Relaxed structures: CsNiI3

Films of CsNiI3 with (10-10) faces were cut to different thicknesses. Each has the bulk's composition, and bare surfaces. The in-plane lattice was held at the bulk's, and all atoms relaxed.

CsNiI3 (P63/mmc), spin-polarized, not the ground state, relaxed in HSE06:
{"group": "P6_3/mmc", "cell": {"a": 8.202, "c": 6.842}, "sites": [["Cs", "2d", "1/3", "2/3", 0.75], ["I", "6h", 0.1545, 0.3089, 0.25], ["Ni", "2a", 0, 0, 0]]}

CsNiI3 (P63/mmc), spin-polarized, not the ground state, relaxed in PBEsol:
{"group": "P6_3/mmc", "cell": {"a": 7.907, "c": 6.614}, "sites": [["Cs", "2d", "1/3", "2/3", 0.75], ["I", "6h", 0.1565, 0.313, 0.25], ["Ni", "2a", 0, 0, 0]]}

CsNiI3 (P63/mmc), spin-polarized, not the ground state, relaxed in r2SCAN:
{"group": "P6_3/mmc", "cell": {"a": 8.13, "c": 6.78}, "sites": [["Cs", "2d", "1/3", "2/3", 0.75], ["I", "6h", 0.156, 0.312, 0.25], ["Ni", "2a", 0, 0, 0]]}

CsNiI3 (P63/mmc), spin-polarized, not the ground state, relaxed in r2SCAN+rVV10:
{"group": "P6_3/mmc", "cell": {"a": 7.98, "c": 6.684}, "sites": [["Cs", "2d", "1/3", "2/3", 0.75], ["I", "6h", 0.1589, 0.3178, 0.25], ["Ni", "2a", 0, 0, 0]]}

The (10-10) surface of CsNiI3 (P63/mmc), 6.8 Å film, spin-polarized, not the ground state, relaxed in HSE06:
10
Lattice="8.204 0 0 0 6.8419 0 0 0 17.5659" pbc="T T F"
I 4.102 1.71 6.652
Cs 0 1.71 6.827
I 2.194 5.131 7.606
I 6.01 5.131 7.606
Ni 4.102 0 8.783
Ni 4.102 3.421 8.783
I 2.194 1.71 9.96
I 6.01 1.71 9.96
Cs 0 5.131 10.739
I 4.102 5.131 10.914

The (10-10) surface of CsNiI3 (P63/mmc), 6.8 Å film, spin-polarized, not the ground state, relaxed in PBEsol:
10
Lattice="7.9063 0 0 0 6.6143 0 0 0 17.5659" pbc="T T F"
I 3.953 1.654 6.685
Cs 0 1.654 6.836
I 2.102 4.961 7.639
I 5.805 4.961 7.639
Ni 3.953 0 8.783
Ni 3.953 3.307 8.783
I 2.102 1.654 9.927
I 5.805 1.654 9.927
Cs 0 4.961 10.729
I 3.953 4.961 10.881

The (10-10) surface of CsNiI3 (P63/mmc), 6.8 Å film, spin-polarized, not the ground state, relaxed in r2SCAN:
10
Lattice="8.1302 0 0 0 6.7797 0 0 0 17.5659" pbc="T T F"
I 4.065 1.695 6.646
Cs 0 1.695 6.8
I 2.158 5.085 7.606
I 5.972 5.085 7.606
Ni 4.065 0 8.783
Ni 4.065 3.39 8.783
I 2.158 1.695 9.96
I 5.972 1.695 9.96
Cs 0 5.085 10.766
I 4.065 5.085 10.92

The (10-10) surface of CsNiI3 (P63/mmc), 13.7 Å film, spin-polarized, not the ground state, relaxed in HSE06:
20
Lattice="8.204 0 0 0 6.8419 0 0 0 24.4149" pbc="T T F"
I 4.102 1.71 6.479
Cs 0 1.71 6.692
I 2.182 5.131 7.518
I 6.022 5.131 7.518
Ni 4.102 3.427 8.616
Ni 4.102 6.836 8.616
I 2.214 1.71 9.795
I 5.99 1.71 9.795
I 4.102 5.131 10.801
Cs 0 5.131 10.984
Cs 4.102 1.71 13.431
I 0 1.71 13.614
I 1.888 5.131 14.62
I 6.316 5.131 14.62
Ni 0 0.006 15.799
Ni 0 3.415 15.799
I 1.92 1.71 16.897
I 6.284 1.71 16.897
Cs 4.102 5.131 17.723
I 0 5.131 17.935

The (10-10) surface of CsNiI3 (P63/mmc), 13.7 Å film, spin-polarized, not the ground state, relaxed in PBEsol:
20
Lattice="7.9063 0 0 0 6.6143 0 0 0 24.4149" pbc="T T F"
I 3.953 1.654 6.651
Cs 0 1.654 6.823
I 2.086 4.961 7.673
I 5.82 4.961 7.673
Ni 3.953 3.311 8.75
Ni 3.953 6.611 8.75
I 2.114 1.654 9.89
I 5.793 1.654 9.89
I 3.953 4.961 10.894
Cs 0 4.961 11.027
Cs 3.953 1.654 13.387
I 0 1.654 13.521
I 1.84 4.961 14.524
I 6.067 4.961 14.524
Ni 0 0.004 15.665
Ni 0 3.304 15.665
I 1.867 1.654 16.742
I 6.04 1.654 16.742
Cs 3.953 4.961 17.592
I 0 4.961 17.764

The (10-10) surface of CsNiI3 (P63/mmc), 13.7 Å film, spin-polarized, not the ground state, relaxed in r2SCAN:
20
Lattice="8.1302 0 0 0 6.7797 0 0 0 24.4149" pbc="T T F"
I 4.065 1.695 6.507
Cs 0 1.695 6.695
I 2.147 5.085 7.549
I 5.983 5.085 7.549
Ni 4.065 3.395 8.649
Ni 4.065 6.775 8.649
I 2.175 1.695 9.825
I 5.955 1.695 9.825
I 4.065 5.085 10.841
Cs 0 5.085 11.003
Cs 4.065 1.695 13.412
I 0 1.695 13.574
I 1.89 5.085 14.59
I 6.24 5.085 14.59
Ni 0 0.005 15.766
Ni 0 3.385 15.766
I 1.918 1.695 16.866
I 6.212 1.695 16.866
Cs 4.065 5.085 17.719
I 0 5.085 17.908

The (10-10) surface of CsNiI3 (P63/mmc), 20.5 Å film, spin-polarized, not the ground state, relaxed in HSE06:
30
Lattice="8.204 0 0 0 6.8419 0 0 0 31.2638" pbc="T T F"
I 4.102 1.71 6.357
Cs 0 1.71 6.571
I 2.182 5.131 7.4
I 6.022 5.131 7.4
Ni 4.102 3.427 8.494
Ni 4.102 6.836 8.494
I 2.215 1.71 9.671
I 5.989 1.71 9.671
I 4.102 5.131 10.684
Cs 0 5.131 10.879
Cs 4.102 1.71 13.291
I 0 1.71 13.445
I 1.9 5.131 14.528
I 6.304 5.131 14.528
Ni 0 0 15.632
Ni 0 3.421 15.632
I 1.9 1.71 16.736
I 6.304 1.71 16.736
I 0 5.131 17.818
Cs 4.102 5.131 17.973
Cs 0 1.71 20.384
I 4.102 1.71 20.58
I 2.215 5.131 21.593
I 5.989 5.131 21.593
Ni 4.102 0.006 22.769
Ni 4.102 3.415 22.769
I 2.182 1.71 23.864
I 6.022 1.71 23.864
Cs 0 5.131 24.693
I 4.102 5.131 24.907

The (10-10) surface of CsNiI3 (P63/mmc), 20.5 Å film, spin-polarized, not the ground state, relaxed in PBEsol:
30
Lattice="7.9063 0 0 0 6.6143 0 0 0 31.2638" pbc="T T F"
I 3.953 1.654 6.651
Cs 0 1.654 6.824
I 2.087 4.961 7.677
I 5.819 4.961 7.677
Ni 3.953 3.311 8.75
Ni 3.953 6.61 8.75
I 2.116 1.654 9.888
I 5.791 1.654 9.888
I 3.953 4.961 10.896
Cs 0 4.961 11.044
Cs 3.953 1.654 13.373
I 0 1.654 13.493
I 1.853 4.961 14.554
I 6.053 4.961 14.554
Ni 0 0 15.632
Ni 0 3.307 15.632
I 1.853 1.654 16.71
I 6.053 1.654 16.71
I 0 4.961 17.771
Cs 3.953 4.961 17.891
Cs 0 1.654 20.22
I 3.953 1.654 20.367
I 2.116 4.961 21.375
I 5.791 4.961 21.375
Ni 3.953 0.004 22.514
Ni 3.953 3.303 22.514
I 2.087 1.654 23.587
I 5.819 1.654 23.587
Cs 0 4.961 24.44
I 3.953 4.961 24.612

The (10-10) surface of CsNiI3 (P63/mmc), 20.5 Å film, spin-polarized, not the ground state, relaxed in r2SCAN:
30
Lattice="8.1302 0 0 0 6.7797 0 0 0 31.2638" pbc="T T F"
I 4.065 1.695 6.408
Cs 0 1.695 6.596
I 2.146 5.085 7.455
I 5.984 5.085 7.455
Ni 4.065 3.395 8.551
Ni 4.065 6.775 8.551
I 2.175 1.695 9.724
I 5.955 1.695 9.724
I 4.065 5.085 10.748
Cs 0 5.085 10.923
Cs 4.065 1.695 13.303
I 0 1.695 13.441
I 1.903 5.085 14.527
I 6.227 5.085 14.527
Ni 0 0 15.632
Ni 0 3.39 15.632
I 1.903 1.695 16.737
I 6.227 1.695 16.737
I 0 5.085 17.823
Cs 4.065 5.085 17.961
Cs 0 1.695 20.341
I 4.065 1.695 20.516
I 2.175 5.085 21.539
I 5.955 5.085 21.539
Ni 4.065 0.005 22.712
Ni 4.065 3.385 22.712
I 2.146 1.695 23.809
I 5.984 1.695 23.809
Cs 0 5.085 24.668
I 4.065 5.085 24.856

The (10-10) surface of CsNiI3 (P63/mmc), 20.5 Å film, spin-polarized, not the ground state, relaxed in r2SCAN+rVV10:
30
Lattice="7.9801 0 0 0 6.6838 0 0 0 31.2638" pbc="T T F"
I 3.99 1.671 6.526
Cs 0 1.671 6.711
I 2.075 5.013 7.581
I 5.905 5.013 7.581
Ni 3.99 3.346 8.677
Ni 3.99 6.679 8.677
I 2.104 1.671 9.847
I 5.876 1.671 9.847
I 3.99 5.013 10.877
Cs 0 5.013 11.01
Cs 3.99 1.671 13.345
I 0 1.671 13.441
I 1.902 5.013 14.527
I 6.079 5.013 14.527
Ni 0 0 15.632
Ni 0 3.342 15.632
I 1.902 1.671 16.737
I 6.079 1.671 16.737
I 0 5.013 17.823
Cs 3.99 5.013 17.919
Cs 0 1.671 20.254
I 3.99 1.671 20.387
I 2.104 5.013 21.417
I 5.876 5.013 21.417
Ni 3.99 0.004 22.587
Ni 3.99 3.338 22.587
I 2.075 1.671 23.683
I 5.905 1.671 23.683
Cs 0 5.013 24.553
I 3.99 5.013 24.738
